Relaxed structures: RuNi2Si6

Films of RuNi2Si6 with (110) faces were cut to different thicknesses. Each has the bulk's composition, and bare surfaces. Indices refer to the conventional cell of the ordered crystal (Immm). On the cubic axes of the simpler crystal in which Ni and Ru aren't told apart, (110) is of the type {111}. The in-plane lattice was held at the bulk's, and all atoms relaxed.

The (110) surface of RuNi2Si6 (Immm), 6.3 Å film, relaxed in PBE (VASP):
18
Lattice="6.7558 0.0002 0 -3.36 5.861 0 0 0 17.7927" pbc="T T F"
Si 3.376 1.882 6.649
Si -0.046 3.864 6.649
Si 3.299 5.693 6.653
Ru 1.065 1.839 7.26
Ni 4.469 3.807 7.344
Ni 1.08 5.771 7.344
Si 5.531 1.854 8.11
Si 2.22 3.832 8.127
Si -1.142 5.721 8.11
Si 1.07 1.846 9.666
Si 4.515 3.824 9.683
Si 1.072 5.819 9.683
Ni 5.576 1.871 10.448
Ni -1.15 5.769 10.448
Ru 2.225 3.84 10.532
Si 3.336 1.814 11.144
Si -0.086 3.797 11.144
Si 3.387 5.846 11.14

The (110) surface of RuNi2Si6 (Immm), 9.5 Å film, relaxed in PBE (VASP):
27
Lattice="6.7558 0.0002 0 -3.36 5.861 0 0 0 20.9601" pbc="T T F"
Si 3.366 1.857 6.64
Si -0.063 3.844 6.64
Si 3.293 5.684 6.64
Ru 1.044 1.802 7.284
Ni 4.468 3.794 7.312
Ni 1.07 5.763 7.312
Si 2.215 3.823 8.028
Si 5.508 1.841 8.129
Si -1.142 5.694 8.129
Si 1.027 1.772 9.68
Si 4.493 3.804 9.655
Si 1.066 5.79 9.655
Ni 5.539 1.847 10.48
Ru 2.193 3.786 10.48
Ni -1.152 5.724 10.48
Si 3.321 1.782 11.305
Si -0.106 3.767 11.305
Si 3.36 5.799 11.28
Si 5.529 1.878 12.831
Si -1.121 5.73 12.831
Si 2.172 3.749 12.932
Ni 3.317 1.808 13.648
Ni -0.081 3.777 13.648
Ru 3.343 5.77 13.676
Si 1.093 1.887 14.32
Si 4.45 3.727 14.32
Si 1.02 5.714 14.32

The (110) surface of RuNi2Si6 (Immm), 12.7 Å film, relaxed in PBE (VASP):
36
Lattice="6.7558 0.0002 0 -3.36 5.861 0 0 0 24.1274" pbc="T T F"
Si 3.413 1.933 6.696
Si -0.021 3.922 6.696
Si 3.349 5.78 6.714
Ru 1.115 1.924 7.371
Ni 4.495 3.874 7.369
Ni 1.125 5.826 7.369
Si 5.555 1.927 8.112
Si -1.091 5.778 8.112
Si 2.271 3.92 8.174
Si 4.513 0.053 9.686
Si 1.156 1.996 9.737
Si -2.199 3.941 9.686
Ni 2.316 0.005 10.456
Ni -1.147 2.011 10.456
Ru 2.296 3.964 10.705
Si 0.092 0.159 11.097
Si 3.386 1.855 11.316
Si -0.075 3.861 11.316
Si 5.457 1.748 12.811
Si -1.198 5.603 12.811
Si 1.995 3.444 13.031
Ru 3.187 5.5 13.423
Ni 3.235 1.591 13.671
Ni -0.228 3.598 13.671
Si 0.931 1.607 14.391
Si 4.33 3.551 14.441
Si 0.926 5.523 14.441
Si 3.288 1.676 16.016
Si -0.182 3.686 16.016
Si 3.212 5.544 15.953
Ru 0.973 1.679 16.757
Ni 4.358 3.638 16.759
Ni 0.988 5.59 16.759
Si 5.43 1.67 17.432
Si 2.134 3.684 17.413
Si -1.252 5.542 17.432
